Relaxed structures: CuMnSe2

Films of CuMnSe2 with (11-20) faces were cut to different thicknesses. Each has the bulk's composition, and bare surfaces. Indices refer to the conventional cell of the ordered crystal (R-3m). On the cubic axes of the simpler crystal in which Mn and Cu aren't told apart, (11-20) is of the type {110}. The in-plane lattice was held at the bulk's, and all atoms relaxed.

CuMnSe2 (R-3m), spin-polarized, relaxed in PBE (VASP):
{"group": "R-3m", "cell": {"a": 3.713, "c": 18.194}, "sites": [["Cu", "3b", 0, 0, 0.5], ["Mn", "3a", 0, 0, 0], ["Se", "6c", 0, 0, 0.2498]]}

The (11-20) surface of CuMnSe2 (R-3m), 3.7 Å film, spin-polarized, relaxed in PBE (VASP):
8
Lattice="6.4324 -0.0019 0 -2.141 6.0635 0 0 0 14.8556" pbc="T T F"
Se 3.536 1.798 5.805
Se 0.755 4.264 5.805
Cu -1.07 3.032 6.421
Mn 2.146 3.031 7.392
Mn 3.216 -0.001 7.463
Cu 0 0 8.435
Se 1.825 1.232 9.05
Se 2.466 4.83 9.05

The (11-20) surface of CuMnSe2 (R-3m), 5.6 Å film, spin-polarized, relaxed in PBE (VASP):
12
Lattice="6.4324 -0.0019 0 -2.141 6.0635 0 0 0 16.7111" pbc="T T F"
Se 4.254 1.49 6.578
Mn 2.146 3.031 6.631
Se 0.037 4.572 6.578
Cu 0 0 6.773
Mn 3.216 -0.001 8.356
Se 1.129 1.477 8.356
Cu -1.07 3.032 8.356
Se 3.163 4.584 8.356
Cu 0 0 9.938
Se 4.254 1.49 10.133
Mn 2.146 3.031 10.08
Se 0.037 4.572 10.133

The (11-20) surface of CuMnSe2 (R-3m), 7.4 Å film, spin-polarized, relaxed in PBE (VASP):
16
Lattice="6.4324 -0.0019 0 -2.141 6.0635 0 0 0 18.5667" pbc="T T F"
Se 4.104 1.367 6.208
Se 0.187 4.695 6.208
Mn 2.146 3.031 6.792
Cu 0 0 6.985
Cu -1.07 3.032 7.179
Mn 3.216 -0.001 8.114
Se 1.175 1.466 8.468
Se 3.116 4.596 8.468
Se 4.187 1.564 10.098
Se 0.105 4.498 10.098
Mn 2.146 3.031 10.453
Cu 0 0 11.388
Cu -1.07 3.032 11.581
Mn 3.216 -0.001 11.774
Se 1.258 1.663 12.358
Se 3.034 4.398 12.358
